Relaxed structures: CdZnS2

In CdZnS2, one Zn atom in 8 (site 1 of 2) was replaced by Mn or Sb. All runs used one cell of 32 atoms, in which the atoms and the lattice relaxed.

Mn substituting for Zn (site 1 of 2) in CdZnS2 (P3m1), 1 in 8, spin-polarized, relaxed in PBEsol (VASP):
{"group": "P3m1", "cell": {"a": 7.899, "c": 13.066}, "sites": [["Cd", "1a", 0, 0, 0.7639], ["Cd", "1b", "1/3", "2/3", 0.4935], ["Cd", "3d", 0.0005, 0.5003, 0.7624], ["Cd", "3d", 0.3329, 0.1664, 0.4949], ["Mn", "1a", 0, 0, 0.2377], ["S", "1a", 0, 0, 0.4178], ["S", "1a", 0, 0, 0.9566], ["S", "1b", "1/3", "2/3", 0.188], ["S", "1b", "1/3", "2/3", 0.6854], ["S", "3d", 0.0006, 0.5003, 0.955], ["S", "3d", 0.3328, 0.1664, 0.6865], ["S", "3d", 0.3384, 0.1692, 0.187], ["S", "3d", 0.5003, 0.0006, 0.4185], ["Zn", "1b", "1/3", "2/3", 0.0098], ["Zn", "3d", 0.3351, 0.1676, 0.009], ["Zn", "3d", 0.5002, 0.0005, 0.2411]]}

Sb substituting for Zn (site 1 of 2) in CdZnS2 (P3m1), 1 in 8, spin-polarized, relaxed in PBEsol (VASP):
{"group": "P3m1", "cell": {"a": 7.993, "c": 13.148}, "sites": [["Cd", "1a", 0, 0, 0.7655], ["Cd", "1b", "1/3", "2/3", 0.4942], ["Cd", "3d", 0.0018, 0.5009, 0.7604], ["Cd", "3d", 0.3313, 0.1657, 0.4989], ["S", "1a", 0, 0, 0.4279], ["S", "1a", 0, 0, 0.9605], ["S", "1b", "1/3", "2/3", 0.1895], ["S", "1b", "1/3", "2/3", 0.6854], ["S", "3d", 0.004, 0.502, 0.9531], ["S", "3d", 0.3329, 0.1664, 0.6901], ["S", "3d", 0.3768, 0.1884, 0.1809], ["S", "3d", 0.5007, 0.0015, 0.4226], ["Sb", "1a", 0, 0, 0.2111], ["Zn", "1b", "1/3", "2/3", 0.0095], ["Zn", "3d", 0.0046, 0.5023, 0.2479], ["Zn", "3d", 0.3422, 0.1711, 0.0034]]}
